Tetragonal LaAuAs from first principles

This crystal was built from LaRhAs (I41md) by replacing Rh by Au.

How was it computed?
We optimised the atoms and lattice with plane-wave r2SCAN in our DFT code, keeping the symmetry. For comparison we relaxed it with the hybrid HSE06 (our DFT code), PBEsol (our DFT code) and the machine-learned potential SevenNet-l3i5.

Computing times, on virtual CPUs of a shared AMD EPYC server
Method | k-points | One run
r2SCAN (our DFT code) | 8×8×8 | 71 s on 1 CPU
r2SCAN (VASP) | 8×8×8 | not given
PBEsol (our DFT code) | 8×8×8 | 44 s on 1 CPU
r2SCAN (our DFT code, second run) | 8×8×8 | 50 s on 1 CPU
SCAN+rVV10 (VASP) | 8×8×8 | not given
HSE06 (our DFT code) | 7×7×7 | 59 s on 6 CPUs
HISS (our DFT code) | 7×7×7 | 74 s on 6 CPUs
SevenNet-l3i5 | n/a | under 1 s on 1 CPU
One run is the wall time to compute the 6-atom cell from scratch, at fixed geometry with those k-points, plus any analysis of its bands, orbitals and charges, which differs between methods.

A machine-learned potential finds that this structure, once disturbed, distorts and gains at least 7 meV per atom. HSE06 tends to make a metal's bands too wide and its moments too large, so a GGA is often nearer to measurement. The density of states is a broadened average over interpolated bands, and can be 20% or more from the value at the Fermi level itself.

What does the calculation predict?
Property | Method and value
Formation energy (eV/atom) | r2SCAN gives −1.112, HSE06 gives −1.111, PBEsol gives −0.991, SevenNet-l3i5 gives −1.014
Volume per atom (Å³) | r2SCAN gives 24.09, HSE06 gives 23.94, PBEsol gives 23.31, SevenNet-l3i5 gives 24.68
Density of states at E_F (states/eV per atom) | r2SCAN gives 0.52, HSE06 gives 0.41, PBEsol gives 0.57
Highest phonon at Γ (cm⁻¹) | r2SCAN gives 207, HSE06 gives 214, PBEsol gives 216, SevenNet-l3i5 gives 162

It has no band gap in r2SCAN. It has none in HSE06 or HISS either.

What is known of its stability?
At 0 K, r2SCAN finds it unstable, with imaginary vibration at the zone centre (down to 34i cm⁻¹).

Where are the atoms?
The crystal is tetragonal (I41md). Its primitive cell in POSCAR format:
LaAuAs
1.0
-4.3382 0 0
0 -4.3382 0
2.1691 2.1691 7.6806
As Au La
2 2 2
Direct
0.4188 0.4188 0.8376
0.1688 0.6688 0.3376
0.5839 0.5839 0.1679
0.3339 0.8339 0.6679
0.0008 0.0008 0.0016
0.7508 0.2508 0.5016